Relaxed structures: Mg4HfSnO8

In Mg4HfSnO8, one Sn atom in 4 was replaced by In, Sb or Bi. All runs used one cell of 56 atoms, in which the atoms and the lattice relaxed.

Mg4HfSnO8 (F-43m), relaxed in r2SCAN+D3(BJ):
{"group": "F-43m", "cell": {"a": 8.559}, "sites": [["Hf", "4b", 0, 0, 0.5], ["Mg", "16e", 0.1259, 0.1259, 0.1259], ["O", "16e", 0.1174, 0.1174, 0.8826], ["O", "16e", 0.132, 0.132, 0.368], ["Sn", "4d", 0.25, 0.25, 0.75]]}

Mg4HfSnO8 (F-43m), relaxed in HISS:
{"group": "F-43m", "cell": {"a": 8.557}, "sites": [["Hf", "4b", 0, 0, 0.5], ["Mg", "16e", 0.1259, 0.1259, 0.1259], ["O", "16e", 0.1186, 0.1186, 0.8814], ["O", "16e", 0.1318, 0.1318, 0.3682], ["Sn", "4d", 0.25, 0.25, 0.75]]}

In substituting for Sn in Mg4HfSnO8 (F-43m), 1 in 4, spin-polarized, relaxed in r2SCAN:
{"group": "P-43m", "cell": {"a": 8.603}, "sites": [["Hf", "4e", 0.2505, 0.2505, 0.2505], ["In", "1b", 0.5, 0.5, 0.5], ["Mg", "4e", 0.1239, 0.1239, 0.8761], ["Mg", "12i", 0.1246, 0.3755, 0.6245], ["O", "4e", 0.1186, 0.1186, 0.1186], ["O", "4e", 0.3623, 0.3623, 0.6377], ["O", "12i", 0.1179, 0.3817, 0.3817], ["O", "12i", 0.1315, 0.1315, 0.6331], ["Sn", "3d", 0, 0, 0.5]]}

In substituting for Sn in Mg4HfSnO8 (F-43m), 1 in 4, spin-polarized, relaxed in PBEsol:
{"group": "P-43m", "cell": {"a": 8.608}, "sites": [["Hf", "4e", 0.2504, 0.2504, 0.2504], ["In", "1b", 0.5, 0.5, 0.5], ["Mg", "4e", 0.1239, 0.1239, 0.8761], ["Mg", "12i", 0.1247, 0.3756, 0.6244], ["O", "4e", 0.1187, 0.1187, 0.1187], ["O", "4e", 0.3623, 0.3623, 0.6377], ["O", "12i", 0.1179, 0.3814, 0.3814], ["O", "12i", 0.1318, 0.1318, 0.6334], ["Sn", "3d", 0, 0, 0.5]]}

In substituting for Sn in Mg4HfSnO8 (F-43m), 1 in 4, spin-polarized, relaxed in r2SCAN+D3(BJ):
{"group": "P-43m", "cell": {"a": 8.573}, "sites": [["Hf", "4e", 0.2505, 0.2505, 0.2505], ["In", "1b", 0.5, 0.5, 0.5], ["Mg", "4e", 0.1239, 0.1239, 0.8761], ["Mg", "12i", 0.1246, 0.3755, 0.6245], ["O", "4e", 0.1184, 0.1184, 0.1184], ["O", "4e", 0.3622, 0.3622, 0.6378], ["O", "12i", 0.1177, 0.3819, 0.3819], ["O", "12i", 0.1317, 0.1317, 0.6332], ["Sn", "3d", 0, 0, 0.5]]}

In substituting for Sn in Mg4HfSnO8 (F-43m), 1 in 4, spin-polarized, relaxed in HISS:
{"group": "P-43m", "cell": {"a": 8.571}, "sites": [["Hf", "4e", 0.2506, 0.2506, 0.2506], ["In", "1b", 0.5, 0.5, 0.5], ["Mg", "4e", 0.124, 0.124, 0.876], ["Mg", "12i", 0.1243, 0.3755, 0.6245], ["O", "4e", 0.1187, 0.1187, 0.1187], ["O", "4e", 0.3632, 0.3632, 0.6368], ["O", "12i", 0.1179, 0.3816, 0.3816], ["O", "12i", 0.1306, 0.1306, 0.632], ["Sn", "3d", 0, 0, 0.5]]}

Sb substituting for Sn in Mg4HfSnO8 (F-43m), 1 in 4, spin-polarized, relaxed in r2SCAN:
{"group": "P-43m", "cell": {"a": 8.601}, "sites": [["Hf", "4e", 0.2502, 0.2502, 0.2502], ["Mg", "4e", 0.124, 0.124, 0.876], ["Mg", "12i", 0.1227, 0.3754, 0.6246], ["O", "4e", 0.1184, 0.1184, 0.1184], ["O", "4e", 0.3653, 0.3653, 0.6347], ["O", "12i", 0.1183, 0.3819, 0.3819], ["O", "12i", 0.1323, 0.1323, 0.6326], ["Sb", "1b", 0.5, 0.5, 0.5], ["Sn", "3d", 0, 0, 0.5]]}

Sb substituting for Sn in Mg4HfSnO8 (F-43m), 1 in 4, spin-polarized, relaxed in PBEsol:
{"group": "P-43m", "cell": {"a": 8.607}, "sites": [["Hf", "4e", 0.2502, 0.2502, 0.2502], ["Mg", "4e", 0.124, 0.124, 0.876], ["Mg", "12i", 0.1225, 0.3755, 0.6245], ["O", "4e", 0.1186, 0.1186, 0.1186], ["O", "4e", 0.3655, 0.3655, 0.6345], ["O", "12i", 0.1187, 0.3818, 0.3818], ["O", "12i", 0.1327, 0.1327, 0.6328], ["Sb", "1b", 0.5, 0.5, 0.5], ["Sn", "3d", 0, 0, 0.5]]}

Sb substituting for Sn in Mg4HfSnO8 (F-43m), 1 in 4, spin-polarized, relaxed in r2SCAN+D3(BJ):
{"group": "P-43m", "cell": {"a": 8.571}, "sites": [["Hf", "4e", 0.2502, 0.2502, 0.2502], ["Mg", "4e", 0.124, 0.124, 0.876], ["Mg", "12i", 0.1227, 0.3754, 0.6246], ["O", "4e", 0.1182, 0.1182, 0.1182], ["O", "4e", 0.3652, 0.3652, 0.6348], ["O", "12i", 0.1182, 0.3821, 0.3821], ["O", "12i", 0.1324, 0.1324, 0.6327], ["Sb", "1b", 0.5, 0.5, 0.5], ["Sn", "3d", 0, 0, 0.5]]}

Sb substituting for Sn in Mg4HfSnO8 (F-43m), 1 in 4, spin-polarized, relaxed in HISS:
{"group": "P-43m", "cell": {"a": 8.569}, "sites": [["Hf", "4e", 0.2502, 0.2502, 0.2502], ["Mg", "4e", 0.124, 0.124, 0.876], ["Mg", "12i", 0.1229, 0.3754, 0.6246], ["O", "4e", 0.1185, 0.1185, 0.1185], ["O", "4e", 0.3662, 0.3662, 0.6338], ["O", "12i", 0.1183, 0.3818, 0.3818], ["O", "12i", 0.1312, 0.1312, 0.6316], ["Sb", "1b", 0.5, 0.5, 0.5], ["Sn", "3d", 0, 0, 0.5]]}

Bi substituting for Sn in Mg4HfSnO8 (F-43m), 1 in 4, spin-polarized, relaxed in r2SCAN:
{"group": "P-43m", "cell": {"a": 8.621}, "sites": [["Bi", "1b", 0.5, 0.5, 0.5], ["Hf", "4e", 0.2497, 0.2497, 0.2497], ["Mg", "4e", 0.1237, 0.1237, 0.8763], ["Mg", "12i", 0.1214, 0.3745, 0.6255], ["O", "4e", 0.1183, 0.1183, 0.1183], ["O", "4e", 0.3588, 0.3588, 0.6412], ["O", "12i", 0.1193, 0.3819, 0.3819], ["O", "12i", 0.1312, 0.1312, 0.6333], ["Sn", "3d", 0, 0, 0.5]]}

Bi substituting for Sn in Mg4HfSnO8 (F-43m), 1 in 4, spin-polarized, relaxed in PBEsol:
{"group": "P-43m", "cell": {"a": 8.627}, "sites": [["Bi", "1b", 0.5, 0.5, 0.5], ["Hf", "4e", 0.2497, 0.2497, 0.2497], ["Mg", "4e", 0.1237, 0.1237, 0.8763], ["Mg", "12i", 0.1214, 0.3746, 0.6254], ["O", "4e", 0.1184, 0.1184, 0.1184], ["O", "4e", 0.3588, 0.3588, 0.6412], ["O", "12i", 0.1195, 0.3818, 0.3818], ["O", "12i", 0.1315, 0.1315, 0.6335], ["Sn", "3d", 0, 0, 0.5]]}

Bi substituting for Sn in Mg4HfSnO8 (F-43m), 1 in 4, spin-polarized, relaxed in r2SCAN+D3(BJ):
{"group": "P-43m", "cell": {"a": 8.591}, "sites": [["Bi", "1b", 0.5, 0.5, 0.5], ["Hf", "4e", 0.2497, 0.2497, 0.2497], ["Mg", "4e", 0.1238, 0.1238, 0.8762], ["Mg", "12i", 0.1214, 0.3745, 0.6255], ["O", "4e", 0.1181, 0.1181, 0.1181], ["O", "4e", 0.3588, 0.3588, 0.6412], ["O", "12i", 0.1191, 0.3821, 0.3821], ["O", "12i", 0.1313, 0.1313, 0.6334], ["Sn", "3d", 0, 0, 0.5]]}

Bi substituting for Sn in Mg4HfSnO8 (F-43m), 1 in 4, spin-polarized, relaxed in HISS:
{"group": "P-43m", "cell": {"a": 8.588}, "sites": [["Bi", "1b", 0.5, 0.5, 0.5], ["Hf", "4e", 0.2497, 0.2497, 0.2497], ["Mg", "4e", 0.1238, 0.1238, 0.8762], ["Mg", "12i", 0.1216, 0.3745, 0.6255], ["O", "4e", 0.1183, 0.1183, 0.1183], ["O", "4e", 0.3602, 0.3602, 0.6398], ["O", "12i", 0.1193, 0.3819, 0.3819], ["O", "12i", 0.1302, 0.1302, 0.6321], ["Sn", "3d", 0, 0, 0.5]]}
